Crystal record: MoB4 (Immm)

The starting structure is that of CrB4 (Immm), with Cr replaced by Mo.

The geometry is from PBE (Quantum ESPRESSO, 40 Ry cutoff) under symmetry constraints. Values from the machine-learned potential PET-OMat-S follow a separate relaxation.

Computing times, on virtual CPUs of a shared server
Method | k-points | One run
PBE (Quantum ESPRESSO) | 14×14×14 | 69 s on 4 CPUs
PET-OMat-S | n/a | under 1 s on 1 CPU
One run is the wall time to compute the 5-atom cell from scratch, at fixed geometry with those k-points, plus any analysis of its bands, orbitals and charges, which differs between methods.

The density of states is a broadened average over interpolated bands, and can be 20% or more from the value at the Fermi level itself.

data_MoB4
_symmetry_space_group_name_H-M 'Immm'
_symmetry_Int_Tables_number 71
_cell_length_a 2.962
_cell_length_b 4.978
_cell_length_c 5.774
_cell_angle_alpha 90
_cell_angle_beta 90
_cell_angle_gamma 90
loop_
_atom_site_label
_atom_site_fract_x
_atom_site_fract_y
_atom_site_fract_z
B1 0 0.189 0.346
Mo1 0 0 0

Property | Method and value
Formation energy (eV/atom) | PBE gives −0.175, PET-OMat-S gives −0.126
Volume per atom (Å³) | PBE gives 8.51, PET-OMat-S gives 8.56
Bulk modulus (GPa) | PET-OMat-S gives 248
Density of states at E_F (states/eV per atom) | PBE gives 0.08

It has no band gap in PBE, and the states at the Fermi level are mainly Mo d and B p.

At 0 K, PET-OMat-S finds no imaginary vibration in a supercell of 40 atoms.